Relaxed structures: MnPtO4

In MnPtO4, every O atom was replaced by S or Se. Each began in the structure of MnPtO4, and the atoms and the lattice relaxed within its symmetry.

MnPtO4 (C2/m), spin-polarized, relaxed in r2SCAN+rVV10 (VASP):
{"group": "C2/m", "cell": {"a": 9.961, "b": 2.99, "c": 5.19, "beta": 121.35}, "sites": [["Mn", "2a", 0, 0, 0], ["O", "4i", 0.1108, 0.5, 0.2637], ["O", "4i", 0.1131, 0, 0.7959], ["Pt", "2d", 0, 0.5, 0.5]]}

MnPtO4 (C2/m), spin-polarized, relaxed in rev-vdW-DF2 (VASP):
{"group": "C2/m", "cell": {"a": 10.056, "b": 3.002, "c": 5.225, "beta": 121.0}, "sites": [["Mn", "2a", 0, 0, 0], ["O", "4i", 0.1093, 0.5, 0.2619], ["O", "4i", 0.1121, 0, 0.7945], ["Pt", "2d", 0, 0.5, 0.5]]}

MnPtO4 (C2/m), spin-polarized, relaxed in BEEF-vdW (VASP):
{"group": "C2/m", "cell": {"a": 10.694, "b": 3.03, "c": 5.267, "beta": 119.25}, "sites": [["Mn", "2a", 0, 0, 0], ["O", "4i", 0.1019, 0.5, 0.255], ["O", "4i", 0.1044, 0, 0.786], ["Pt", "2d", 0, 0.5, 0.5]]}

MnPtS4 (C2/m), spin-polarized, relaxed in BEEF-vdW (VASP):
{"group": "C2/m", "cell": {"a": 13.386, "b": 3.487, "c": 6.012, "beta": 116.3}, "sites": [["Mn", "2a", 0, 0, 0], ["Pt", "2d", 0, 0.5, 0.5], ["S", "4i", 0.1077, 0.5, 0.9457], ["S", "4i", 0.1078, 0, 0.435]]}

MnPtSe4 (C2/m), spin-polarized, relaxed in BEEF-vdW (VASP) (doubtful: it relaxed to a cell whose proportions differ from the given one's by over 8%):
{"group": "C2/m", "cell": {"a": 14.041, "b": 3.679, "c": 6.345, "beta": 116.83}, "sites": [["Mn", "2a", 0, 0, 0], ["Pt", "2d", 0, 0.5, 0.5], ["Se", "4i", 0.1102, 0, 0.7803], ["Se", "4i", 0.1105, 0.5, 0.2721]]}
